Relaxed structures: Ga5AlP2Sb4

In Ga5AlP2Sb4, every P atom was replaced by N or As. Each began in the structure of Ga5AlP2Sb4, and the atoms and the lattice relaxed within its symmetry.

Ga5AlP2Sb4 (P3m1), relaxed in PBEsol:
{"group": "P3m1", "cell": {"a": 4.173, "c": 20.486}, "sites": [["Al", "1b", "1/3", "2/3", 0.6663], ["Ga", "1a", 0, 0, 0.0187], ["Ga", "1a", 0, 0, 0.4893], ["Ga", "1b", "1/3", "2/3", 0.1666], ["Ga", "1c", "2/3", "1/3", 0.3141], ["Ga", "1c", "2/3", "1/3", 0.843], ["P", "1b", "1/3", "2/3", 0.051], ["P", "1c", "2/3", "1/3", 0.1993], ["Sb", "1a", 0, 0, 0.3612], ["Sb", "1a", 0, 0, 0.8894], ["Sb", "1b", "1/3", "2/3", 0.5366], ["Sb", "1c", "2/3", "1/3", 0.7145]]}

Ga5AlP2Sb4 (P3m1), relaxed in r2SCAN50:
{"group": "P3m1", "cell": {"a": 4.141, "c": 20.378}, "sites": [["Al", "1b", "1/3", "2/3", 0.6661], ["Ga", "1a", 0, 0, 0.0168], ["Ga", "1a", 0, 0, 0.4901], ["Ga", "1b", "1/3", "2/3", 0.1668], ["Ga", "1c", "2/3", "1/3", 0.3158], ["Ga", "1c", "2/3", "1/3", 0.842], ["P", "1b", "1/3", "2/3", 0.0511], ["P", "1c", "2/3", "1/3", 0.2004], ["Sb", "1a", 0, 0, 0.362], ["Sb", "1a", 0, 0, 0.8882], ["Sb", "1b", "1/3", "2/3", 0.5367], ["Sb", "1c", "2/3", "1/3", 0.7139]]}

Ga5AlP2Sb4 (P3m1), relaxed in HSE06:
{"group": "P3m1", "cell": {"a": 4.19, "c": 20.563}, "sites": [["Al", "1b", "1/3", "2/3", 0.6664], ["Ga", "1a", 0, 0, 0.0177], ["Ga", "1a", 0, 0, 0.49], ["Ga", "1b", "1/3", "2/3", 0.1665], ["Ga", "1c", "2/3", "1/3", 0.315], ["Ga", "1c", "2/3", "1/3", 0.8423], ["P", "1b", "1/3", "2/3", 0.051], ["P", "1c", "2/3", "1/3", 0.1999], ["Sb", "1a", 0, 0, 0.3618], ["Sb", "1a", 0, 0, 0.8886], ["Sb", "1b", "1/3", "2/3", 0.5369], ["Sb", "1c", "2/3", "1/3", 0.7138]]}

Ga5AlN2Sb4 (P3m1), unstable to distortion according to a learned potential, relaxed in r2SCAN:
{"group": "P3m1", "cell": {"a": 4.015, "c": 19.691}, "sites": [["Al", "1b", "1/3", "2/3", 0.6659], ["Ga", "1a", 0, 0, 0.0442], ["Ga", "1a", 0, 0, 0.4763], ["Ga", "1b", "1/3", "2/3", 0.1627], ["Ga", "1c", "2/3", "1/3", 0.2853], ["Ga", "1c", "2/3", "1/3", 0.8551], ["N", "1b", "1/3", "2/3", 0.0662], ["N", "1c", "2/3", "1/3", 0.1885], ["Sb", "1a", 0, 0, 0.3443], ["Sb", "1a", 0, 0, 0.9086], ["Sb", "1b", "1/3", "2/3", 0.5312], ["Sb", "1c", "2/3", "1/3", 0.7218]]}

Ga5AlN2Sb4 (P3m1), unstable to distortion according to a learned potential, relaxed in PBEsol:
{"group": "P3m1", "cell": {"a": 3.979, "c": 19.774}, "sites": [["Al", "1b", "1/3", "2/3", 0.6647], ["Ga", "1a", 0, 0, 0.0463], ["Ga", "1a", 0, 0, 0.4751], ["Ga", "1b", "1/3", "2/3", 0.1631], ["Ga", "1c", "2/3", "1/3", 0.284], ["Ga", "1c", "2/3", "1/3", 0.8546], ["N", "1b", "1/3", "2/3", 0.0663], ["N", "1c", "2/3", "1/3", 0.1878], ["Sb", "1a", 0, 0, 0.3441], ["Sb", "1a", 0, 0, 0.9103], ["Sb", "1b", "1/3", "2/3", 0.5311], ["Sb", "1c", "2/3", "1/3", 0.7225]]}

Ga5AlN2Sb4 (P3m1), unstable to distortion according to a learned potential, relaxed in HSE06:
{"group": "P3m1", "cell": {"a": 4.009, "c": 19.704}, "sites": [["Al", "1b", "1/3", "2/3", 0.6662], ["Ga", "1a", 0, 0, 0.0435], ["Ga", "1a", 0, 0, 0.4766], ["Ga", "1b", "1/3", "2/3", 0.1625], ["Ga", "1c", "2/3", "1/3", 0.2853], ["Ga", "1c", "2/3", "1/3", 0.8549], ["N", "1b", "1/3", "2/3", 0.0662], ["N", "1c", "2/3", "1/3", 0.1885], ["Sb", "1a", 0, 0, 0.3446], ["Sb", "1a", 0, 0, 0.9084], ["Sb", "1b", "1/3", "2/3", 0.5318], ["Sb", "1c", "2/3", "1/3", 0.7217]]}

Ga5AlAs2Sb4 (P3m1), relaxed in PBEsol:
{"group": "P3m1", "cell": {"a": 4.23, "c": 20.684}, "sites": [["Al", "1b", "1/3", "2/3", 0.6666], ["As", "1b", "1/3", "2/3", 0.0479], ["As", "1c", "2/3", "1/3", 0.2016], ["Ga", "1a", 0, 0, 0.0134], ["Ga", "1a", 0, 0, 0.4923], ["Ga", "1b", "1/3", "2/3", 0.1669], ["Ga", "1c", "2/3", "1/3", 0.3199], ["Ga", "1c", "2/3", "1/3", 0.8404], ["Sb", "1a", 0, 0, 0.3653], ["Sb", "1a", 0, 0, 0.8851], ["Sb", "1b", "1/3", "2/3", 0.5379], ["Sb", "1c", "2/3", "1/3", 0.7127]]}

Ga5AlAs2Sb4 (P3m1), relaxed in r2SCAN50:
{"group": "P3m1", "cell": {"a": 4.188, "c": 20.576}, "sites": [["Al", "1b", "1/3", "2/3", 0.6663], ["As", "1b", "1/3", "2/3", 0.0481], ["As", "1c", "2/3", "1/3", 0.2028], ["Ga", "1a", 0, 0, 0.0117], ["Ga", "1a", 0, 0, 0.493], ["Ga", "1b", "1/3", "2/3", 0.1669], ["Ga", "1c", "2/3", "1/3", 0.3213], ["Ga", "1c", "2/3", "1/3", 0.8396], ["Sb", "1a", 0, 0, 0.3658], ["Sb", "1a", 0, 0, 0.8842], ["Sb", "1b", "1/3", "2/3", 0.5379], ["Sb", "1c", "2/3", "1/3", 0.7124]]}

Ga5AlAs2Sb4 (P3m1), relaxed in HSE06:
{"group": "P3m1", "cell": {"a": 4.244, "c": 20.767}, "sites": [["Al", "1b", "1/3", "2/3", 0.6666], ["As", "1b", "1/3", "2/3", 0.0479], ["As", "1c", "2/3", "1/3", 0.2025], ["Ga", "1a", 0, 0, 0.0121], ["Ga", "1a", 0, 0, 0.4932], ["Ga", "1b", "1/3", "2/3", 0.1668], ["Ga", "1c", "2/3", "1/3", 0.3211], ["Ga", "1c", "2/3", "1/3", 0.8396], ["Sb", "1a", 0, 0, 0.3659], ["Sb", "1a", 0, 0, 0.8841], ["Sb", "1b", "1/3", "2/3", 0.5383], ["Sb", "1c", "2/3", "1/3", 0.712]]}

Ga5AlAs2Sb4 (P3m1), held on the lattice of Ga5AlP2Sb4, relaxed in r2SCAN:
{"group": "P3m1", "cell": {"a": 4.19, "c": 20.524}, "sites": [["Al", "1b", "1/3", "2/3", 0.6665], ["As", "1b", "1/3", "2/3", 0.0479], ["As", "1c", "2/3", "1/3", 0.202], ["Ga", "1a", 0, 0, 0.0128], ["Ga", "1a", 0, 0, 0.4926], ["Ga", "1b", "1/3", "2/3", 0.1668], ["Ga", "1c", "2/3", "1/3", 0.3205], ["Ga", "1c", "2/3", "1/3", 0.8401], ["Sb", "1a", 0, 0, 0.3654], ["Sb", "1a", 0, 0, 0.8848], ["Sb", "1b", "1/3", "2/3", 0.538], ["Sb", "1c", "2/3", "1/3", 0.7126]]}

Ga5AlAs2Sb4 (P3m1), held on the lattice of Ga5AlP2Sb4, relaxed in PBEsol:
{"group": "P3m1", "cell": {"a": 4.175, "c": 20.474}, "sites": [["Al", "1b", "1/3", "2/3", 0.6664], ["As", "1b", "1/3", "2/3", 0.0478], ["As", "1c", "2/3", "1/3", 0.2016], ["Ga", "1a", 0, 0, 0.0132], ["Ga", "1a", 0, 0, 0.4923], ["Ga", "1b", "1/3", "2/3", 0.1669], ["Ga", "1c", "2/3", "1/3", 0.32], ["Ga", "1c", "2/3", "1/3", 0.8403], ["Sb", "1a", 0, 0, 0.3654], ["Sb", "1a", 0, 0, 0.8852], ["Sb", "1b", "1/3", "2/3", 0.538], ["Sb", "1c", "2/3", "1/3", 0.713]]}

Ga5AlAs2Sb4 (P3m1), held on the lattice of Ga5AlP2Sb4, relaxed in HSE06:
{"group": "P3m1", "cell": {"a": 4.192, "c": 20.549}, "sites": [["Al", "1b", "1/3", "2/3", 0.6665], ["As", "1b", "1/3", "2/3", 0.0478], ["As", "1c", "2/3", "1/3", 0.2022], ["Ga", "1a", 0, 0, 0.0123], ["Ga", "1a", 0, 0, 0.493], ["Ga", "1b", "1/3", "2/3", 0.1669], ["Ga", "1c", "2/3", "1/3", 0.3209], ["Ga", "1c", "2/3", "1/3", 0.8396], ["Sb", "1a", 0, 0, 0.3658], ["Sb", "1a", 0, 0, 0.8844], ["Sb", "1b", "1/3", "2/3", 0.5383], ["Sb", "1c", "2/3", "1/3", 0.7123]]}
